Relaxed structures: Sb2Se3

In Sb2Se3, every Sb atom was replaced by Sc, Nb or Bi. Each began in the structure of Sb2Se3, and the atoms and the lattice relaxed within its symmetry.

Sb2Se3 (P21/m), relaxed in LDA (GPAW) (doubtful: it relaxed to a cell whose proportions differ from the given one's by over 8%):
{"group": "P2_1/m", "cell": {"a": 6.387, "b": 3.959, "c": 10.691, "beta": 96.77}, "sites": [["Sb", "2e", 0.1713, 0.75, 0.1296], ["Sb", "2e", 0.2439, 0.75, 0.4883], ["Se", "2e", 0.0592, 0.25, 0.3077], ["Se", "2e", 0.232, 0.25, 0.9486], ["Se", "2e", 0.429, 0.25, 0.6452]]}

Sb2Se3 (P21/m), relaxed in LAK (VASP):
{"group": "P2_1/m", "cell": {"a": 7.172, "b": 4.113, "c": 10.929, "beta": 95.69}, "sites": [["Sb", "2e", 0.15, 0.75, 0.1298], ["Sb", "2e", 0.2641, 0.75, 0.4917], ["Se", "2e", 0.0759, 0.25, 0.3176], ["Se", "2e", 0.2074, 0.25, 0.9486], ["Se", "2e", 0.4409, 0.25, 0.6419]]}

Sc2Se3 (P21/m), relaxed in LDA (GPAW):
{"group": "P2_1/m", "cell": {"a": 6.534, "b": 3.765, "c": 9.458, "beta": 101.85}, "sites": [["Sc", "2e", 0.1398, 0.75, 0.1446], ["Sc", "2e", 0.2671, 0.75, 0.516], ["Se", "2e", 0.0439, 0.25, 0.3407], ["Se", "2e", 0.2456, 0.25, 0.9912], ["Se", "2e", 0.4783, 0.25, 0.6719]]}

Sc2Se3 (P21/m), relaxed in LAK (VASP):
{"group": "P2_1/m", "cell": {"a": 6.807, "b": 3.919, "c": 9.822, "beta": 102.17}, "sites": [["Sc", "2e", 0.1335, 0.75, 0.1465], ["Sc", "2e", 0.2708, 0.75, 0.5206], ["Se", "2e", 0.047, 0.25, 0.3466], ["Se", "2e", 0.239, 0.25, 0.9989], ["Se", "2e", 0.4838, 0.25, 0.6671]]}

Nb2Se3 (P21/m), relaxed in LDA (GPAW):
{"group": "P2_1/m", "cell": {"a": 6.454, "b": 3.355, "c": 9.037, "beta": 103.45}, "sites": [["Nb", "2e", 0.1135, 0.75, 0.1361], ["Nb", "2e", 0.3132, 0.75, 0.5031], ["Se", "2e", 0.0217, 0.25, 0.3428], ["Se", "2e", 0.2753, 0.25, 0.9839], ["Se", "2e", 0.4803, 0.25, 0.7056]]}

Bi2Se3 (P21/m), relaxed in PBEsol (VASP) (doubtful):
{"group": "P2_1/m", "cell": {"a": 7.219, "b": 4.111, "c": 10.433, "beta": 99.45}, "sites": [["Bi", "2e", 0.143, 0.75, 0.1414], ["Bi", "2e", 0.2678, 0.75, 0.516], ["Se", "2e", 0.0542, 0.25, 0.3389], ["Se", "2e", 0.2371, 0.25, 0.973], ["Se", "2e", 0.4734, 0.25, 0.6702]]}

Bi2Se3 (P21/m), relaxed in LDA (GPAW):
{"group": "P2_1/m", "cell": {"a": 7.095, "b": 4.078, "c": 10.257, "beta": 98.69}, "sites": [["Bi", "2e", 0.1494, 0.75, 0.1387], ["Bi", "2e", 0.2669, 0.75, 0.5168], ["Se", "2e", 0.0574, 0.25, 0.3371], ["Se", "2e", 0.2382, 0.25, 0.9654], ["Se", "2e", 0.4686, 0.25, 0.6732]]}

Nb2Se3 (P21/m), held on the lattice of Sb2Se3, relaxed in PBEsol (VASP):
{"group": "P2_1/m", "cell": {"a": 6.829, "b": 3.987, "c": 10.53, "beta": 97.92}, "sites": [["Nb", "2e", 0.1295, 0.75, 0.0886], ["Nb", "2e", 0.3414, 0.75, 0.4438], ["Se", "2e", 0.1663, 0.25, 0.2775], ["Se", "2e", 0.2422, 0.25, 0.9552], ["Se", "2e", 0.307, 0.25, 0.6023]]}
